Relaxed structures: Ga2TeSe

In Ga2TeSe, one Ga atom in 16 (next to 1 Ga and 3 Te) was replaced by Zn or Ge. All runs used one cell of 32 atoms, in which the atoms and the lattice relaxed.

Zn substituting for Ga (next to 1 Ga and 3 Te) in Ga2TeSe (P63mc), 1 in 16, spin-polarized, relaxed in PBE+D3(BJ) (GPAW):
{"group": "P3m1", "cell": {"a": 7.876, "c": 16.176}, "sites": [["Ga", "1a", 0, 0, 0.676], ["Ga", "1b", "1/3", "2/3", 0.1712], ["Ga", "1b", "1/3", "2/3", 0.3228], ["Ga", "3d", 0.3336, 0.1668, 0.3224], ["Ga", "3d", 0.3337, 0.1669, 0.1709], ["Ga", "3d", 0.5023, 0.0046, 0.67], ["Ga", "3d", 0.5031, 0.0062, 0.822], ["Se", "1a", 0, 0, 0.1027], ["Se", "1b", "1/3", "2/3", 0.6042], ["Se", "3d", 0.0004, 0.5002, 0.1024], ["Se", "3d", 0.333, 0.1665, 0.6009], ["Te", "1a", 0, 0, 0.4047], ["Te", "1b", "1/3", "2/3", 0.9004], ["Te", "3d", 0.3321, 0.166, 0.9043], ["Te", "3d", 0.5001, 0.0002, 0.4051], ["Zn", "1a", 0, 0, 0.8242]]}

Ge substituting for Ga (next to 1 Ga and 3 Te) in Ga2TeSe (P63mc), 1 in 16, relaxed in PBE+D3(BJ) (GPAW):
{"group": "P3m1", "cell": {"a": 7.886, "c": 16.253}, "sites": [["Ga", "1a", 0, 0, 0.6665], ["Ga", "1b", "1/3", "2/3", 0.1709], ["Ga", "1b", "1/3", "2/3", 0.322], ["Ga", "3d", 0.005, 0.5025, 0.6703], ["Ga", "3d", 0.0083, 0.5041, 0.8214], ["Ga", "3d", 0.3324, 0.1662, 0.3218], ["Ga", "3d", 0.3325, 0.1662, 0.1707], ["Ge", "1a", 0, 0, 0.8234], ["Se", "1a", 0, 0, 0.1016], ["Se", "1b", "1/3", "2/3", 0.5996], ["Se", "3d", 0.0002, 0.5001, 0.1022], ["Se", "3d", 0.3335, 0.1668, 0.6039], ["Te", "1a", 0, 0, 0.4051], ["Te", "1b", "1/3", "2/3", 0.9103], ["Te", "3d", 0.3361, 0.168, 0.9056], ["Te", "3d", 0.5002, 0.0003, 0.4043]]}
